Relaxed structures: SrCaAg

Films of SrCaAg with (100) faces were cut to different thicknesses. Each has the bulk's composition, and bare surfaces. The in-plane lattice was held at the bulk's, and all atoms relaxed.

SrCaAg (I4mm), relaxed in LDA (SIESTA):
{"group": "I4mm", "cell": {"a": 3.714, "c": 13.129}, "sites": [["Ag", "2a", 0, 0, 0.6477], ["Ca", "2a", 0, 0, 0.2709], ["Sr", "2a", 0, 0, 0.9995]]}

The (100) surface of SrCaAg (I4mm), 3.8 Å film, relaxed in r2SCAN (VASP):
6
Lattice="3.8454 0 0 0 13.828 0 0 0 14.8967" pbc="T T F"
Ca 1.923 3.5 5.687
Ag 1.923 11.311 7.102
Sr 0 0.148 7.158
Sr 1.923 7.062 7.738
Ag 0 4.397 7.794
Ca 0 10.414 9.21

The (100) surface of SrCaAg (I4mm), 3.8 Å film, relaxed in PBEsol (VASP):
6
Lattice="3.7934 0 0 0 13.527 0 0 0 14.8967" pbc="T T F"
Ca 1.897 3.423 5.71
Ag 1.897 11.046 7.089
Sr 0 0.164 7.234
Sr 1.897 6.928 7.662
Ag 0 4.282 7.808
Ca 0 10.187 9.187

The (100) surface of SrCaAg (I4mm), 3.8 Å film, relaxed in LDA (SIESTA):
6
Lattice="3.7143 0 0 0 13.1302 0 0 0 14.8967" pbc="T T F"
Ca 1.857 3.312 5.705
Ag 1.857 10.68 7.104
Sr 0 0.213 7.295
Sr 1.857 6.778 7.602
Ag 0 4.115 7.793
Ca 0 9.877 9.192

The (100) surface of SrCaAg (I4mm), 5.7 Å film, relaxed in r2SCAN (VASP):
9
Lattice="3.8454 0 0 0 13.828 0 0 0 16.7933" pbc="T T F"
Sr 1.923 6.964 6.464
Ca 1.923 3.233 6.628
Ag 1.923 11.678 6.674
Ag 0 5.014 8.397
Ca 0 10.031 8.397
Sr 0 13.739 8.397
Ag 1.923 11.678 10.119
Ca 1.923 3.233 10.165
Sr 1.923 6.964 10.329

The (100) surface of SrCaAg (I4mm), 5.7 Å film, relaxed in PBEsol (VASP):
9
Lattice="3.7934 0 0 0 13.527 0 0 0 16.7933" pbc="T T F"
Sr 1.897 6.846 6.486
Ca 1.897 3.154 6.656
Ag 1.897 11.404 6.723
Ag 0 4.931 8.397
Ca 0 9.775 8.397
Sr 0 13.442 8.397
Ca 1.897 3.154 10.138
Ag 1.897 11.404 10.071
Sr 1.897 6.846 10.308

The (100) surface of SrCaAg (I4mm), 5.7 Å film, relaxed in LDA (SIESTA):
9
Lattice="3.7143 0 0 0 13.1302 0 0 0 16.7933" pbc="T T F"
Sr 1.857 6.715 6.509
Ca 1.857 3.053 6.714
Ag 1.857 10.997 6.776
Ag 0 4.857 8.397
Ca 0 9.428 8.397
Sr 0 13.057 8.397
Ag 1.857 10.997 10.017
Ca 1.857 3.053 10.079
Sr 1.857 6.715 10.285

The (100) surface of SrCaAg (I4mm), 7.6 Å film, relaxed in r2SCAN (VASP):
12
Lattice="3.8454 0 0 0 13.828 0 0 0 18.69" pbc="T T F"
Ca 1.923 3.601 6.149
Sr 1.923 7.456 6.726
Ag 1.923 10.922 6.994
Sr 0 13.519 8.001
Ag 0 5.181 8.091
Ca 0 9.982 9.141
Ca 1.923 3.068 9.549
Ag 1.923 12.095 10.599
Sr 1.923 6.605 10.689
Ag 0 4.008 11.696
Sr 0 0.542 11.964
Ca 0 10.515 12.54

The (100) surface of SrCaAg (I4mm), 7.6 Å film, relaxed in PBEsol (VASP):
12
Lattice="3.7934 0 0 0 13.527 0 0 0 18.69" pbc="T T F"
Ca 1.897 3.529 6.198
Sr 1.897 7.317 6.725
Ag 1.897 10.686 7.041
Sr 0 13.225 8.017
Ag 0 5.079 8.14
Ca 0 9.721 9.145
Ca 1.897 2.957 9.545
Ag 1.897 11.843 10.55
Sr 1.897 6.462 10.673
Ag 0 3.923 11.649
Sr 0 0.553 11.965
Ca 0 10.293 12.492

The (100) surface of SrCaAg (I4mm), 7.6 Å film, relaxed in LDA (SIESTA):
12
Lattice="3.7143 0 0 0 13.1302 0 0 0 18.69" pbc="T T F"
Ca 1.857 3.395 6.317
Sr 1.857 7.106 6.778
Ag 1.857 10.378 7.103
Sr 0 12.883 7.996
Ag 0 4.948 8.263
Ca 0 9.393 9.134
Ca 1.857 2.828 9.556
Ag 1.857 11.514 10.427
Sr 1.857 6.318 10.694
Ag 0 3.813 11.587
Sr 0 0.541 11.912
Ca 0 9.96 12.373

The (100) surface of SrCaAg (I4mm), 9.5 Å film, relaxed in LDA (SIESTA):
15
Lattice="3.7143 0 0 0 13.1302 0 0 0 20.5867" pbc="T T F"
Sr 1.857 6.87 6.51
Ca 1.857 3.141 6.717
Ag 1.857 10.76 6.787
Ag 0 4.826 8.323
Sr 0 13.039 8.27
Ca 0 9.462 8.596
Ca 1.857 3.003 10.293
Sr 1.857 6.518 10.293
Ag 1.857 11.261 10.293
Ca 0 9.462 11.991
Ag 0 4.826 12.264
Sr 0 13.039 12.317
Ag 1.857 10.76 13.8
Ca 1.857 3.141 13.869
Sr 1.857 6.87 14.077
